Relaxed structures: Ca2MnNi4As3

One point defect at a time was put into Ca2MnNi4As3: Ni vacancy (site 2 of 3); H interstitial. The perfect cell has 30 atoms. Its lattice was held, and the atoms relaxed.

Ca2MnNi4As3 (P-4m2), spin-polarized, not the ground state, relaxed in r2SCAN:
{"group": "P-4m2", "cell": {"a": 4.004, "c": 9.945}, "sites": [["As", "1b", 0.5, 0.5, 0], ["As", "2g", 0, 0.5, 0.3688], ["Ca", "2g", 0, 0.5, 0.7434], ["Mn", "1a", 0, 0, 0], ["Ni", "1c", 0.5, 0.5, 0.5], ["Ni", "1d", 0, 0, 0.5], ["Ni", "2g", 0, 0.5, 0.1362]]}

Ca2MnNi4As3 (P-4m2), spin-polarized, not the ground state, relaxed in PBEsol:
{"group": "P-4m2", "cell": {"a": 3.953, "c": 9.895}, "sites": [["As", "1b", 0.5, 0.5, 0], ["As", "2g", 0, 0.5, 0.3676], ["Ca", "2g", 0, 0.5, 0.7453], ["Mn", "1a", 0, 0, 0], ["Ni", "1c", 0.5, 0.5, 0.5], ["Ni", "1d", 0, 0, 0.5], ["Ni", "2g", 0, 0.5, 0.1344]]}

A neutral Ni vacancy (site 2 of 3) in Ca2MnNi4As3 (P-4m2), 30-atom cell, spin-polarized, not the ground state, relaxed in r2SCAN:
{"group": "C222", "cell": {"a": 5.662, "b": 16.986, "c": 9.945}, "sites": [["As", "2b", 0, 0.5, 0], ["As", "4g", 0, 0.1652, 0], ["As", "4k", 0.25, 0.25, 0.3649], ["As", "8l", 0.2468, 0.4146, 0.6277], ["Ca", "4k", 0.25, 0.25, 0.7466], ["Ca", "8l", 0.2464, 0.082, 0.2645], ["Mn", "2a", 0, 0, 0], ["Mn", "4g", 0, 0.3365, 0], ["Ni", "2c", 0, 0.5, 0.5], ["Ni", "4h", 0, 0.1701, 0.5], ["Ni", "4h", 0, 0.3307, 0.5], ["Ni", "4k", 0.25, 0.25, 0.132], ["Ni", "8l", 0.2496, 0.4174, 0.8598]]}

A neutral Ni vacancy (site 2 of 3) in Ca2MnNi4As3 (P-4m2), 30-atom cell, spin-polarized, not the ground state, relaxed in PBEsol:
{"group": "C222", "cell": {"a": 5.59, "b": 16.771, "c": 9.895}, "sites": [["As", "2b", 0, 0.5, 0], ["As", "4g", 0, 0.1652, 0], ["As", "4k", 0.25, 0.25, 0.3641], ["As", "8l", 0.2491, 0.0842, 0.6276], ["Ca", "4k", 0.25, 0.25, 0.7477], ["Ca", "8l", 0.249, 0.0824, 0.261], ["Mn", "2a", 0, 0, 0], ["Mn", "4g", 0, 0.3364, 0], ["Ni", "2c", 0, 0.5, 0.5], ["Ni", "4h", 0, 0.1704, 0.5], ["Ni", "4h", 0, 0.3317, 0.5], ["Ni", "4k", 0.25, 0.25, 0.1309], ["Ni", "8l", 0.2494, 0.0824, 0.8614]]}

A neutral H interstitial in Ca2MnNi4As3 (P-4m2), 30-atom cell, spin-polarized, not the ground state, relaxed in r2SCAN:
31
Lattice="4.0035 4.0035 0 -4.0035 8.0071 0 0 0 9.9446" pbc="T T T"
As 2.005 2.065 0
As -2.007 6.066 0.018
As 2.013 6.076 0.01
Mn 0.067 4.063 0.078
Mn -0.033 8.075 0.056
Ni -1.994 4.066 1.359
Ni 2.117 4.071 1.405
Ni -2.04 8.072 1.396
H 3.764 4.07 1.659
Ca 0.018 2.095 2.606
Ca 0.008 6.064 2.568
Ca -0.002 10.05 2.607
As -1.997 4.068 3.67
As 1.978 4.079 3.749
As -1.991 8.06 3.722
Ni -0.002 0.065 4.998
Ni 2.01 2.064 5.013
Ni -0.031 4.087 5.016
Ni -1.984 6.048 5.004
Ni 1.992 6.094 5.01
Ni 0.021 8.052 5.002
As -0.001 2.072 6.296
As 0.003 6.07 6.328
As 0.012 10.066 6.293
Ca 2.009 4.073 7.405
Ca -1.994 8.067 7.394
Ca -1.998 4.067 7.456
Ni 0.009 2.095 8.595
Ni 0.002 6.065 8.64
Ni -0.002 10.05 8.59
Mn 0.051 0.067 9.869

A neutral H interstitial in Ca2MnNi4As3 (P-4m2), 30-atom cell, spin-polarized, not the ground state, relaxed in PBEsol:
31
Lattice="3.9529 3.9529 0 -3.9529 7.9058 0 0 0 9.8949" pbc="T T T"
As 1.979 2.038 0.008
As -1.986 5.991 0.024
As 1.99 5.998 0.019
Mn 0.056 4.009 0.073
Mn -0.037 7.976 0.059
Ni -1.971 4.016 1.342
Ni 2.081 4.017 1.366
Ni -2.032 7.97 1.371
H 3.772 4.018 1.625
Ca 0.005 5.99 2.536
Ca 0.017 2.079 2.58
Ca -0.002 9.909 2.582
As -1.972 4.016 3.652
As 1.962 4.029 3.701
As -1.969 7.957 3.689
Ni -0.001 0.065 4.968
Ni 1.981 2.04 4.982
Ni -0.017 4.035 4.988
Ni -1.959 5.975 4.982
Ni 1.966 6.011 4.987
Ni 0.015 7.95 4.98
As 0 2.045 6.275
As 0.003 5.992 6.313
As 0.009 9.942 6.272
Ca -1.975 4.016 7.431
Ca 1.983 4.021 7.39
Ca -1.97 7.965 7.378
Ni 0.01 2.065 8.569
Ni 0.001 5.988 8.622
Ni -0.002 9.926 8.566
Mn 0.04 0.065 9.823
